Relaxed structures: Ba3Sr3Ca

The amount of Na in Ba3Sr3Ca was varied, by putting it in place of one Ca atom in cells of 42 and 28 atoms. In each cell the atoms and the lattice relaxed.

Ba3Sr3Ca (P63/m), relaxed in HSE06:
{"group": "P6_3/m", "cell": {"a": 11.587, "c": 7.164}, "sites": [["Ba", "6h", 0.0604, 0.2504, 0.25], ["Ca", "2c", "1/3", "2/3", 0.25], ["Sr", "6h", 0.0995, 0.4878, 0.75]]}

Ba3Sr3Ca (P63/m), relaxed in HISS:
{"group": "P6_3/m", "cell": {"a": 11.654, "c": 7.196}, "sites": [["Ba", "6h", 0.0606, 0.2506, 0.25], ["Ca", "2c", "1/3", "2/3", 0.25], ["Sr", "6h", 0.0996, 0.488, 0.75]]}

Na substituting for Ca in Ba3Sr3Ca (P63/m), 16.7% Na, relaxed in r2SCAN:
{"group": "R3", "cell": {"a": 19.972, "c": 21.292}, "sites": [["Ba", "9b", 0.0408, 0.5623, 0.5823], ["Ba", "9b", 0.0413, 0.5625, 0.9173], ["Ba", "9b", 0.042, 0.5623, 0.2503], ["Ba", "9b", 0.1465, 0.709, 0.4172], ["Ba", "9b", 0.1467, 0.71, 0.0834], ["Ba", "9b", 0.1474, 0.7084, 0.7496], ["Ca", "3a", 0, 0, 0.4164], ["Ca", "3a", 0, 0, 0.7504], ["Ca", "9b", 0, 0.333, 0.25], ["Na", "3a", 0, 0, 0.0833], ["Sr", "9b", 0.0407, 0.2369, 0.7497], ["Sr", "9b", 0.0411, 0.2392, 0.0833], ["Sr", "9b", 0.0416, 0.2366, 0.417], ["Sr", "9b", 0.137, 0.0405, 0.5834], ["Sr", "9b", 0.1373, 0.0398, 0.2503], ["Sr", "9b", 0.1374, 0.0396, 0.9162]]}

Na substituting for Ca in Ba3Sr3Ca (P63/m), 16.7% Na, relaxed in PBEsol:
{"group": "R3", "cell": {"a": 19.317, "c": 20.578}, "sites": [["Ba", "9b", 0.043, 0.5654, 0.916], ["Ba", "9b", 0.0434, 0.5656, 0.2506], ["Ba", "9b", 0.0439, 0.5656, 0.5835], ["Ba", "9b", 0.1454, 0.7106, 0.0831], ["Ba", "9b", 0.1455, 0.7117, 0.4167], ["Ba", "9b", 0.1456, 0.7113, 0.7502], ["Ca", "3a", 0, 0, 0.0837], ["Ca", "3a", 0, 0, 0.7497], ["Ca", "9b", 0.0003, 0.3336, 0.25], ["Na", "3a", 0, 0, 0.4166], ["Sr", "9b", 0.0432, 0.2374, 0.0831], ["Sr", "9b", 0.0434, 0.2388, 0.4166], ["Sr", "9b", 0.0435, 0.2371, 0.7503], ["Sr", "9b", 0.139, 0.0428, 0.9167], ["Sr", "9b", 0.1394, 0.0425, 0.5836], ["Sr", "9b", 0.1395, 0.0425, 0.2496]]}

Na substituting for Ca in Ba3Sr3Ca (P63/m), 16.7% Na, relaxed in HSE06:
{"group": "R3", "cell": {"a": 20.088, "c": 21.477}, "sites": [["Ba", "9b", 0.0417, 0.5626, 0.9157], ["Ba", "9b", 0.0423, 0.5629, 0.2505], ["Ba", "9b", 0.0429, 0.5628, 0.5835], ["Ba", "9b", 0.1467, 0.7097, 0.7505], ["Ba", "9b", 0.1472, 0.7106, 0.4167], ["Ba", "9b", 0.1475, 0.709, 0.083], ["Ca", "3a", 0, 0, 0.0838], ["Ca", "3a", 0, 0, 0.7498], ["Ca", "9b", 0.0001, 0.3331, 0.5832], ["Na", "3a", 0, 0, 0.4165], ["Sr", "9b", 0.0416, 0.2372, 0.0831], ["Sr", "9b", 0.0419, 0.2395, 0.4166], ["Sr", "9b", 0.0424, 0.2371, 0.7504], ["Sr", "9b", 0.1374, 0.0414, 0.9167], ["Sr", "9b", 0.1377, 0.0408, 0.5837], ["Sr", "9b", 0.1378, 0.0407, 0.2495]]}

Na substituting for Ca in Ba3Sr3Ca (P63/m), 16.7% Na, relaxed in HISS:
{"group": "R3", "cell": {"a": 20.196, "c": 21.585}, "sites": [["Ba", "9b", 0.0417, 0.5624, 0.5824], ["Ba", "9b", 0.0423, 0.5628, 0.9172], ["Ba", "9b", 0.0428, 0.5627, 0.2502], ["Ba", "9b", 0.1468, 0.7096, 0.4172], ["Ba", "9b", 0.1473, 0.7106, 0.0834], ["Ba", "9b", 0.1476, 0.7089, 0.7497], ["Ca", "3a", 0, 0, 0.4166], ["Ca", "3a", 0, 0, 0.7504], ["Ca", "9b", 0.0001, 0.3332, 0.2499], ["Na", "3a", 0, 0, 0.0832], ["Sr", "9b", 0.0415, 0.2372, 0.7497], ["Sr", "9b", 0.0419, 0.2395, 0.0833], ["Sr", "9b", 0.0423, 0.2371, 0.4171], ["Sr", "9b", 0.1374, 0.0414, 0.5834], ["Sr", "9b", 0.1376, 0.0407, 0.2504], ["Sr", "9b", 0.1378, 0.0406, 0.9161]]}

Na substituting for Ca in Ba3Sr3Ca (P63/m), 25% Na, relaxed in r2SCAN:
{"group": "P-6", "cell": {"a": 11.531, "c": 14.207}, "sites": [["Ba", "3j", 0.4143, 0.1429, 0], ["Ba", "3k", 0.4151, 0.1449, 0.5], ["Ba", "6l", 0.4807, 0.3974, 0.2511], ["Ca", "1b", 0, 0, 0.5], ["Ca", "2h", "1/3", "2/3", 0.2491], ["Na", "1a", 0, 0, 0], ["Sr", "3j", 0.154, 0.7183, 0], ["Sr", "3k", 0.1562, 0.7226, 0.5], ["Sr", "6l", 0.0577, 0.2346, 0.2505]]}

Na substituting for Ca in Ba3Sr3Ca (P63/m), 25% Na, relaxed in PBEsol:
{"group": "P-6", "cell": {"a": 11.16, "c": 13.722}, "sites": [["Ba", "3j", 0.4195, 0.1425, 0], ["Ba", "3k", 0.4196, 0.1437, 0.5], ["Ba", "6l", 0.4795, 0.3921, 0.251], ["Ca", "1b", 0, 0, 0.5], ["Ca", "2h", "1/3", "2/3", 0.2493], ["Na", "1a", 0, 0, 0], ["Sr", "3j", 0.1502, 0.7166, 0], ["Sr", "3k", 0.1515, 0.7195, 0.5], ["Sr", "6l", 0.0545, 0.2363, 0.2505]]}

Na substituting for Ca in Ba3Sr3Ca (P63/m), 25% Na, relaxed in HSE06:
{"group": "P-6", "cell": {"a": 11.599, "c": 14.328}, "sites": [["Ba", "3j", 0.4148, 0.1426, 0], ["Ba", "3k", 0.4151, 0.1441, 0.5], ["Ba", "6l", 0.4792, 0.396, 0.2508], ["Ca", "1b", 0, 0, 0.5], ["Ca", "2h", "1/3", "2/3", 0.2493], ["Na", "1a", 0, 0, 0], ["Sr", "3j", 0.1531, 0.7176, 0], ["Sr", "3k", 0.1549, 0.7215, 0.5], ["Sr", "6l", 0.0562, 0.2344, 0.2507]]}

Na substituting for Ca in Ba3Sr3Ca (P63/m), 25% Na, relaxed in HISS:
{"group": "P-6", "cell": {"a": 11.661, "c": 14.399}, "sites": [["Ba", "3j", 0.4147, 0.1427, 0], ["Ba", "3k", 0.415, 0.1441, 0.5], ["Ba", "6l", 0.4791, 0.3961, 0.2508], ["Ca", "1b", 0, 0, 0.5], ["Ca", "2h", "1/3", "2/3", 0.2494], ["Na", "1a", 0, 0, 0], ["Sr", "3j", 0.1532, 0.7177, 0], ["Sr", "3k", 0.155, 0.7216, 0.5], ["Sr", "6l", 0.0563, 0.2344, 0.2507]]}
